Relaxed structures: Zr8In4Cd3Ga

A uniaxial stress strained Zr8In4Cd3Ga along [001]. Positive strain is tensile. The atoms and the rest of the lattice relaxed, so that the only stress is the imposed one.

Zr8In4Cd3Ga (I4/mmm), -0.5% uniaxial strain along [001], relaxed in r2SCAN (VASP):
{"group": "I4/mmm", "cell": {"a": 6.293, "c": 17.193}, "sites": [["Cd", "2a", 0, 0, 0], ["Cd", "4c", 0, 0.5, 0], ["Ga", "2b", 0, 0, 0.5], ["In", "4d", 0, 0.5, 0.25], ["In", "4e", 0, 0, 0.2484], ["Zr", "16m", 0.2465, 0.2465, 0.3777]]}

Zr8In4Cd3Ga (I4/mmm), -0.5% uniaxial strain along [001], relaxed in PBEsol (VASP):
{"group": "I4/mmm", "cell": {"a": 6.218, "c": 17.055}, "sites": [["Cd", "2a", 0, 0, 0], ["Cd", "4c", 0, 0.5, 0], ["Ga", "2b", 0, 0, 0.5], ["In", "4d", 0, 0.5, 0.25], ["In", "4e", 0, 0, 0.2483], ["Zr", "16m", 0.2468, 0.2468, 0.3776]]}

Zr8In4Cd3Ga (I4/mmm), -1% uniaxial strain along [001], relaxed in r2SCAN (VASP):
{"group": "I4/mmm", "cell": {"a": 6.305, "c": 17.107}, "sites": [["Cd", "2a", 0, 0, 0], ["Cd", "4c", 0, 0.5, 0], ["Ga", "2b", 0, 0, 0.5], ["In", "4d", 0, 0.5, 0.25], ["In", "4e", 0, 0, 0.2483], ["Zr", "16m", 0.2464, 0.2464, 0.3778]]}

Zr8In4Cd3Ga (I4/mmm), -1% uniaxial strain along [001], relaxed in PBEsol (VASP):
{"group": "I4/mmm", "cell": {"a": 6.23, "c": 16.969}, "sites": [["Cd", "2a", 0, 0, 0], ["Cd", "4c", 0, 0.5, 0], ["Ga", "2b", 0, 0, 0.5], ["In", "4d", 0, 0.5, 0.25], ["In", "4e", 0, 0, 0.2483], ["Zr", "16m", 0.2467, 0.2467, 0.3776]]}

Zr8In4Cd3Ga (I4/mmm), -1.5% uniaxial strain along [001], relaxed in r2SCAN (VASP):
{"group": "I4/mmm", "cell": {"a": 6.318, "c": 17.021}, "sites": [["Cd", "2a", 0, 0, 0], ["Cd", "4c", 0, 0.5, 0], ["Ga", "2b", 0, 0, 0.5], ["In", "4d", 0, 0.5, 0.25], ["In", "4e", 0, 0, 0.2482], ["Zr", "16m", 0.2463, 0.2463, 0.3778]]}

Zr8In4Cd3Ga (I4/mmm), -1.5% uniaxial strain along [001], relaxed in PBEsol (VASP):
{"group": "I4/mmm", "cell": {"a": 6.242, "c": 16.883}, "sites": [["Cd", "2a", 0, 0, 0], ["Cd", "4c", 0, 0.5, 0], ["Ga", "2b", 0, 0, 0.5], ["In", "4d", 0, 0.5, 0.25], ["In", "4e", 0, 0, 0.2482], ["Zr", "16m", 0.2465, 0.2465, 0.3776]]}

Zr8In4Cd3Ga (I4/mmm), -1.5% uniaxial strain along [001], other dimensions held, relaxed in r2SCAN (VASP):
{"group": "I4/mmm", "cell": {"a": 6.281, "c": 17.021}, "sites": [["Cd", "2a", 0, 0, 0], ["Cd", "4c", 0, 0.5, 0], ["Ga", "2b", 0, 0, 0.5], ["In", "4d", 0, 0.5, 0.25], ["In", "4e", 0, 0, 0.2483], ["Zr", "16m", 0.2464, 0.2464, 0.3778]]}

Zr8In4Cd3Ga (I4/mmm), -1.5% uniaxial strain along [001], other dimensions held, relaxed in PBEsol (VASP):
{"group": "I4/mmm", "cell": {"a": 6.206, "c": 16.883}, "sites": [["Cd", "2a", 0, 0, 0], ["Cd", "4c", 0, 0.5, 0], ["Ga", "2b", 0, 0, 0.5], ["In", "4d", 0, 0.5, 0.25], ["In", "4e", 0, 0, 0.2482], ["Zr", "16m", 0.2467, 0.2467, 0.3776]]}
